Relaxed structures: Ge3Si5

Hydrostatic pressure was applied to Ge3Si5. The atoms and the lattice relaxed at each pressure.

Ge3Si5 (Cmm2), relaxed in optB88-vdW (CP2K):
{"group": "Cmm2", "cell": {"a": 7.876, "b": 7.886, "c": 5.575}, "sites": [["Ge", "2a", 0, 0, 0.4933], ["Ge", "4d", 0.2468, 0.5, 0.7534], ["Si", "2b", 0, 0.5, 0.4932], ["Si", "4c", 0.25, 0.25, 0.0067], ["Si", "4e", 0, 0.2534, 0.2467]]}

Ge3Si5 (Cmm2), at 2 GPa, relaxed in PBE (GPAW):
{"group": "Cmm2", "cell": {"a": 7.817, "b": 7.827, "c": 5.531}, "sites": [["Ge", "2a", 0, 0, 0.4937], ["Ge", "4d", 0.2469, 0.5, 0.7532], ["Si", "2b", 0, 0.5, 0.4936], ["Si", "4c", 0.25, 0.25, 0.0062], ["Si", "4e", 0, 0.2532, 0.247]]}

Ge3Si5 (Cmm2), at 4 GPa, relaxed in PBE (GPAW):
{"group": "Cmm2", "cell": {"a": 7.761, "b": 7.771, "c": 5.491}, "sites": [["Ge", "2a", 0, 0, 0.4936], ["Ge", "4d", 0.2469, 0.5, 0.7532], ["Si", "2b", 0, 0.5, 0.4936], ["Si", "4c", 0.25, 0.25, 0.0062], ["Si", "4e", 0, 0.2532, 0.247]]}

Ge3Si5 (Cmm2), at 6 GPa, relaxed in PBE (GPAW):
{"group": "Cmm2", "cell": {"a": 7.709, "b": 7.72, "c": 5.454}, "sites": [["Ge", "2a", 0, 0, 0.4935], ["Ge", "4d", 0.2469, 0.5, 0.7533], ["Si", "2b", 0, 0.5, 0.4937], ["Si", "4c", 0.25, 0.25, 0.0062], ["Si", "4e", 0, 0.2532, 0.247]]}

Ge3Si5 (Cmm2), at 6 GPa, relaxed in r2SCAN (VASP):
{"group": "Cmm2", "cell": {"a": 7.647, "b": 7.654, "c": 5.408}, "sites": [["Ge", "2a", 0, 0, 0.4942], ["Ge", "4d", 0.2471, 0.5, 0.753], ["Si", "2b", 0, 0.5, 0.4949], ["Si", "4c", 0.25, 0.25, 0.005], ["Si", "4e", 0, 0.2527, 0.2475]]}

Ge3Si5 (Cmm2), at 6 GPa, relaxed in optB88-vdW (CP2K):
{"group": "Cmm2", "cell": {"a": 7.7, "b": 7.711, "c": 5.449}, "sites": [["Ge", "2a", 0, 0, 0.4933], ["Ge", "4d", 0.2468, 0.5, 0.7534], ["Si", "2b", 0, 0.5, 0.4933], ["Si", "4c", 0.25, 0.25, 0.0065], ["Si", "4e", 0, 0.2534, 0.2468]]}
